Relaxed structures: Pt5Zn

Films of Pt5Zn were cut with (110) or (101) faces. Each has the bulk's composition, and bare surfaces. Indices refer to the conventional cell of the ordered crystal (P4/mmm). On the cubic axes of the simpler crystal in which Zn and Pt aren't told apart, (110) is of the type {100} and (101) is of the type {331}. The in-plane lattice was held at the bulk's, and all atoms relaxed.

Pt5Zn (P4/mmm), relaxed in r2SCAN+SOC:
{"group": "P4/mmm", "cell": {"a": 2.776, "c": 11.616}, "sites": [["Pt", "1a", 0, 0, 0], ["Pt", "2g", 0, 0, 0.3449], ["Pt", "2h", 0.5, 0.5, 0.1703], ["Zn", "1d", 0.5, 0.5, 0.5]]}

The (110) surface of Pt5Zn (P4/mmm), 9.7 Å film, relaxed in r2SCAN:
30
Lattice="11.6268 0 0 0 3.9246 0 0 0 20.7941" pbc="T T F"
Zn 5.813 0 6.349
Pt 0 1.962 6.544
Pt 1.939 0 6.553
Pt 9.687 0 6.553
Pt 3.99 1.962 6.558
Pt 7.636 1.962 6.558
Pt 4.04 0 8.446
Pt 7.587 0 8.446
Zn 5.813 1.962 8.404
Pt 0 0 8.461
Pt 2.006 1.962 8.459
Pt 9.621 1.962 8.459
Pt 1.979 0 10.397
Zn 5.813 0 10.397
Pt 9.648 0 10.397
Pt 0 1.962 10.397
Pt 4.06 1.962 10.397
Pt 7.566 1.962 10.397
Pt 0 0 12.333
Pt 4.04 0 12.348
Pt 7.587 0 12.348
Pt 2.006 1.962 12.335
Pt 9.621 1.962 12.335
Zn 5.813 1.962 12.39
Pt 1.939 0 14.241
Pt 9.687 0 14.241
Pt 3.99 1.962 14.236
Pt 7.636 1.962 14.236
Pt 0 1.962 14.25
Zn 5.813 0 14.445

The (110) surface of Pt5Zn (P4/mmm), 9.7 Å film, relaxed in PBEsol:
30
Lattice="11.5639 0 0 0 3.9052 0 0 0 20.7941" pbc="T T F"
Zn 5.782 0 6.365
Pt 1.935 0 6.57
Pt 9.629 0 6.57
Pt 0 1.953 6.568
Pt 3.949 1.953 6.575
Pt 7.615 1.953 6.575
Zn 5.782 1.953 8.409
Pt 0 0 8.468
Pt 4.007 0 8.452
Pt 7.557 0 8.452
Pt 1.99 1.953 8.469
Pt 9.574 1.953 8.469
Pt 1.971 0 10.397
Zn 5.782 0 10.397
Pt 9.593 0 10.397
Pt 0 1.953 10.397
Pt 4.026 1.953 10.397
Pt 7.538 1.953 10.397
Pt 0 0 12.327
Pt 4.007 0 12.342
Pt 7.557 0 12.342
Pt 1.99 1.953 12.325
Pt 9.574 1.953 12.325
Zn 5.782 1.953 12.386
Pt 1.935 0 14.224
Pt 9.629 0 14.224
Pt 0 1.953 14.226
Pt 3.949 1.953 14.219
Pt 7.615 1.953 14.219
Zn 5.782 0 14.429

The (110) surface of Pt5Zn (P4/mmm), 9.7 Å film, relaxed in r2SCAN+SOC:
30
Lattice="11.6171 0 0 0 3.9267 0 0 0 20.7941" pbc="T T F"
Zn 5.809 0 6.345
Pt 1.949 0 6.546
Pt 9.668 0 6.546
Pt 0 1.963 6.532
Pt 3.99 1.963 6.56
Pt 7.627 1.963 6.56
Pt 0 0 8.445
Pt 4.033 0 8.443
Pt 7.584 0 8.443
Pt 2.001 1.963 8.445
Zn 5.809 1.963 8.416
Pt 9.616 1.963 8.445
Pt 1.97 0 10.397
Zn 5.809 0 10.397
Pt 9.647 0 10.397
Pt 0 1.963 10.397
Pt 4.03 1.963 10.397
Pt 7.588 1.963 10.397
Pt 0 0 12.349
Pt 2.001 1.963 12.349
Pt 9.616 1.963 12.349
Pt 4.033 0 12.351
Pt 7.584 0 12.351
Zn 5.809 1.963 12.378
Pt 1.949 0 14.248
Pt 9.668 0 14.248
Pt 3.99 1.963 14.234
Pt 7.627 1.963 14.234
Pt 0 1.963 14.262
Zn 5.809 0 14.449

The (101) surface of Pt5Zn (P4/mmm), 10.7 Å film, relaxed in r2SCAN:
24
Lattice="11.9534 0 0 0 2.7751 0 0 0 22.8911" pbc="T T F"
Pt 7.29 0 6.659
Pt 1.401 1.388 6.74
Zn 5.21 1.388 7.191
Pt 11.186 0 7.361
Pt 3.293 0 8.188
Pt 9.055 1.388 8.22
Pt 6.749 0 9.22
Pt 1.015 1.388 9.323
Zn 4.661 1.388 10.002
Pt 10.66 0 10.081
Pt 8.429 1.388 10.999
Pt 2.713 0 11.074
Pt 6.052 0 11.817
Pt 0.336 1.388 11.892
Pt 10.059 0 12.811
Zn 4.104 1.388 12.889
Pt 7.75 1.388 13.568
Pt 2.016 0 13.671
Pt 5.472 0 14.703
Pt 11.663 1.388 14.671
Pt 9.532 0 15.53
Zn 3.555 1.388 15.7
Pt 1.475 0 16.232
Pt 7.363 1.388 16.152

The (101) surface of Pt5Zn (P4/mmm), 10.7 Å film, relaxed in PBEsol:
24
Lattice="11.889 0 0 0 2.7614 0 0 0 22.8911" pbc="T T F"
Pt 7.291 0 6.686
Pt 1.434 1.381 6.733
Zn 5.21 1.381 7.247
Pt 11.172 0 7.398
Pt 3.267 0 8.222
Pt 9.029 1.381 8.242
Pt 6.735 0 9.24
Pt 1.004 1.381 9.318
Zn 4.647 1.381 10.021
Pt 10.607 0 10.091
Pt 8.389 1.381 11
Pt 2.679 0 11.061
Pt 6.038 0 11.83
Pt 0.328 1.381 11.892
Pt 9.999 0 12.8
Zn 4.071 1.381 12.87
Pt 7.713 1.381 13.573
Pt 1.982 0 13.652
Pt 11.578 1.381 14.649
Pt 5.45 0 14.669
Pt 9.435 0 15.493
Zn 3.508 1.381 15.645
Pt 1.426 0 16.206
Pt 7.284 1.381 16.158

The (101) surface of Pt5Zn (P4/mmm), 10.7 Å film, relaxed in r2SCAN+SOC:
24
Lattice="11.9443 0 0 0 2.7766 0 0 0 22.8911" pbc="T T F"
Pt 7.307 0 6.667
Pt 1.443 1.388 6.71
Zn 5.225 1.388 7.205
Pt 11.223 0 7.362
Pt 3.293 0 8.191
Pt 9.072 1.388 8.211
Pt 6.765 0 9.232
Pt 1.008 1.388 9.303
Zn 4.668 1.388 10.012
Pt 10.647 0 10.08
Pt 8.426 1.388 11.004
Pt 2.694 0 11.055
Pt 6.064 0 11.836
Pt 0.332 1.388 11.887
Pt 10.055 0 12.811
Zn 4.09 1.388 12.88
Pt 7.75 1.388 13.588
Pt 1.993 0 13.659
Pt 5.465 0 14.701
Pt 11.631 1.388 14.681
Pt 9.479 0 15.529
Zn 3.533 1.388 15.686
Pt 1.451 0 16.224
Pt 7.315 1.388 16.181
